ScZr2Mg (I-4m2)

ScZr2Mg was built from ScZr2Al (I-4m2) by replacing Al by Mg.

How was it computed?
The geometry is from r2SCAN (our DFT code, 500 eV cutoff) under symmetry constraints. Values from the hybrid HSE06 (our DFT code) follow a separate relaxation.

Computing times, on virtual CPUs of a shared Intel Xeon server
Method | k-points | One run
r2SCAN (our DFT code) | 11×11×11 | 1.7 min on 1 CPU
SCAN (GPAW) | 11×11×11 | not given
HSE06 (our DFT code) | 9×9×9 | 74 s on 6 CPUs
M06-SX (VASP) | 10×10×10 | not given
One run is the wall time to compute the 4-atom cell from scratch, at fixed geometry with those k-points, plus any analysis of its bands, orbitals and charges, which differs between methods. M06-SX (VASP) takes its exact exchange from every second k-point along each axis.

The plasma energy is the unscreened one, from the bands' slopes on the Fermi surface, which was sampled on a fine grid of its own, and not on the k-mesh. It is not the plasmon's energy, which is shifted by transitions between bands. Among metals that have been measured, Drude fits to optical data mostly come within 10% of such values for simple and noble metals. They are up to about 40% lower for transition metals and their compounds, and lower still for strongly correlated ones. The mean over directions is a root mean square. The resistivity is only the part that phonons cause in a perfect, ordered crystal, by the Boltzmann equation with harmonic phonons and no thermal expansion. In tests, half of 74 compounds measured 1.1 to 2 times r2SCAN's value, or 1.2 to 2.1 times PBEsol's, in part from their defects. A quarter measured more, carbides often several times as much, and a few about a third less than was computed. With a mean free path under about 3 nm a real metal's resistivity begins to saturate. That is left out, and may be why PBEsol puts titanium's and vanadium's about 25% high. Vanadium's is 60% high in r2SCAN, which makes its coupling too strong. The mean over directions is the inverse of the mean conductivity, and is near a polycrystal's value. HSE06 tends to make a metal's bands too wide and its moments too large, so a GGA is often nearer to measurement.

Where are the atoms?
The crystal is tetragonal (I-4m2). Its primitive cell in extended XYZ format, in Å:
4
Lattice="-2.2434 2.2434 4.5271 2.2434 -2.2434 4.5271 2.2434 2.2434 -4.5271" pbc="T T T"
Mg 0 2.243 2.264
Sc 0 0 0
Zr 0 0 4.527
Zr 2.243 0 2.264

What does the calculation predict?
Property | Method and value
Formation energy (eV/atom) | r2SCAN gives 0.060, HSE06 gives 0.103
Volume per atom (Å³) | r2SCAN gives 22.78, HSE06 gives 22.83
Resistivity from phonons at 300 K (mean over directions), in μΩ cm | r2SCAN gives 91.7
Drude plasma energy (mean over directions), in eV | r2SCAN gives 3.22

It has no band gap in r2SCAN, and the states at the Fermi level are mainly Zr d and Sc d. It has none in HSE06 or M06-SX either. LDA in the program GPAW disagrees on the volume per atom, giving 20.99 Å³.

What is known of its stability?
At 0 K, r2SCAN finds no imaginary vibration in a supercell of 256 atoms. In r2SCAN it is unstable against its elements.